Relaxed structures: Na2LiRhH6

In Na2LiRhH6, a fraction x of the Na atoms was replaced by Ag. Every composition used one cell of 10 atoms with 2 of these sites, and the atoms and the lattice relaxed.

Na2LiRhH6 (Fm-3m), relaxed in r2SCAN (our DFT code):
{"group": "Fm-3m", "cell": {"a": 7.203}, "sites": [["H", "24e", 0, 0, 0.2703], ["Li", "4a", 0, 0, 0], ["Na", "8c", 0.25, 0.25, 0.25], ["Rh", "4b", 0, 0, 0.5]]}

Na2LiRhH6 (Fm-3m), relaxed in vdW-DF3-opt1 (Quantum ESPRESSO):
{"group": "Fm-3m", "cell": {"a": 7.184}, "sites": [["H", "24e", 0, 0, 0.2685], ["Li", "4a", 0, 0, 0], ["Na", "8c", 0.25, 0.25, 0.25], ["Rh", "4b", 0, 0, 0.5]]}

Na2LiRhH6 (Fm-3m), relaxed in r2SCAN+D3(BJ)-ATM (our DFT code):
{"group": "Fm-3m", "cell": {"a": 7.149}, "sites": [["H", "24e", 0, 0, 0.269], ["Li", "4a", 0, 0, 0], ["Na", "8c", 0.25, 0.25, 0.25], ["Rh", "4b", 0, 0, 0.5]]}

NaAgLiRhH6 (F-43m), unstable to distortion according to a learned potential, relaxed in PBEsol (VASP):
{"group": "F-43m", "cell": {"a": 7.018}, "sites": [["Ag", "4d", 0.25, 0.25, 0.75], ["H", "24f", 0, 0, 0.2657], ["Li", "4a", 0, 0, 0], ["Na", "4c", 0.25, 0.25, 0.25], ["Rh", "4b", 0, 0, 0.5]]}

NaAgLiRhH6 (F-43m), unstable to distortion according to a learned potential, relaxed in LDA (our DFT code):
{"group": "F-43m", "cell": {"a": 6.925}, "sites": [["Ag", "4d", 0.25, 0.25, 0.75], ["H", "24f", 0, 0, 0.2638], ["Li", "4a", 0, 0, 0], ["Na", "4c", 0.25, 0.25, 0.25], ["Rh", "4b", 0, 0, 0.5]]}

NaAgLiRhH6 (F-43m), unstable to distortion according to a learned potential, relaxed in vdW-DF3-opt1 (Quantum ESPRESSO):
{"group": "F-43m", "cell": {"a": 7.046}, "sites": [["Ag", "4d", 0.25, 0.25, 0.75], ["H", "24f", 0, 0, 0.2655], ["Li", "4a", 0, 0, 0], ["Na", "4c", 0.25, 0.25, 0.25], ["Rh", "4b", 0, 0, 0.5]]}

NaAgLiRhH6 (F-43m), unstable to distortion according to a learned potential, relaxed in r2SCAN+D3(BJ)-ATM (our DFT code):
{"group": "F-43m", "cell": {"a": 7.038}, "sites": [["Ag", "4d", 0.25, 0.25, 0.75], ["H", "24f", 0, 0, 0.2666], ["Li", "4a", 0, 0, 0], ["Na", "4c", 0.25, 0.25, 0.25], ["Rh", "4b", 0, 0, 0.5]]}

Ag2LiRhH6 (Fm-3m), unstable to distortion according to a learned potential, relaxed in PBEsol (VASP):
{"group": "Fm-3m", "cell": {"a": 6.942}, "sites": [["Ag", "8c", 0.25, 0.25, 0.25], ["H", "24e", 0, 0, 0.2637], ["Li", "4a", 0, 0, 0], ["Rh", "4b", 0, 0, 0.5]]}

Ag2LiRhH6 (Fm-3m), unstable to distortion according to a learned potential, relaxed in LDA (our DFT code):
{"group": "Fm-3m", "cell": {"a": 6.863}, "sites": [["Ag", "8c", 0.25, 0.25, 0.25], ["H", "24e", 0, 0, 0.2621], ["Li", "4a", 0, 0, 0], ["Rh", "4b", 0, 0, 0.5]]}

Ag2LiRhH6 (Fm-3m), unstable to distortion according to a learned potential, relaxed in vdW-DF3-opt1 (Quantum ESPRESSO):
{"group": "Fm-3m", "cell": {"a": 6.986}, "sites": [["Ag", "8c", 0.25, 0.25, 0.25], ["H", "24e", 0, 0, 0.264], ["Li", "4a", 0, 0, 0], ["Rh", "4b", 0, 0, 0.5]]}

Ag2LiRhH6 (Fm-3m), unstable to distortion according to a learned potential, relaxed in r2SCAN+D3(BJ)-ATM (our DFT code):
{"group": "Fm-3m", "cell": {"a": 6.997}, "sites": [["Ag", "8c", 0.25, 0.25, 0.25], ["H", "24e", 0, 0, 0.2656], ["Li", "4a", 0, 0, 0], ["Rh", "4b", 0, 0, 0.5]]}
